Orthorhombic In4AlGaP2Bi4 from first principles

In4AlGaP2Bi4 was derived from In2GaPSb2 (I-4m2; itself made from InSb by substitution) by replacing Sb by Bi, then replacing 50% of the Ga by Al in an ordered pattern.

Structure relaxed by r2SCAN in the program VASP. Relaxed separately: PBEsol (VASP) and the machine-learned potential SevenNet-l3i5.

Computing times, on virtual CPUs of a shared Intel Xeon server
Method | k-points | One run
r2SCAN (VASP) | 5×5×5 | 3.7 min on 8 CPUs
PBEsol (VASP) | 5×5×5 | 5.3 min on 2 CPUs
LAK (VASP) | 5×5×5 | 20 min on 2 CPUs
HSE06 (VASP) | 3×3×3 | 11 min on 16 CPUs
SevenNet-l3i5 | n/a | under 1 s on 1 CPU
One run is the wall time to compute the 12-atom cell from scratch, at fixed geometry with those k-points, plus any analysis of its bands, orbitals and charges, which differs between methods.

The formation energy's elemental references include orthorhombic P.

Orthorhombic, C222 (No. 21), with a = 6.314 Å, b = 19.127 Å, c = 6.315 Å
P 4k (1/4, 3/4, 0.250)
Al 2b (0, 1/2, 0)
Ga 2d (0, 0, 1/2)
In 4h (0, 0.3225, 1/2), 4g (0, 0.1774, 0)
Bi 8l (0.250, 0.0828, 0.250)

Formation energy (eV/atom): r2SCAN gives −0.101, PBEsol gives 0.026, SevenNet-l3i5 gives −0.013
Volume per atom (Å³): r2SCAN gives 31.78, PBEsol gives 31.37, SevenNet-l3i5 gives 33.31
Bulk modulus (GPa): SevenNet-l3i5 gives 42

It has no band gap in r2SCAN.

At 0 K, local-orbital rev-vdW-DF2 in the program CP2K finds it unstable, with imaginary vibration at the zone centre (down to 68i cm⁻¹).